Relaxed structures: NbW4

In NbW4, every Nb atom was replaced by Ti or Ta. Each began in the structure of NbW4, and the atoms and the lattice relaxed within its symmetry.

TaW4 (Fmmm), relaxed in PBEsol (VASP):
{"group": "Fmmm", "cell": {"a": 3.174, "b": 4.5, "c": 22.461}, "sites": [["Ta", "4b", 0, 0, 0.5], ["W", "8i", 0, 0, 0.1022], ["W", "8i", 0, 0, 0.2993]]}
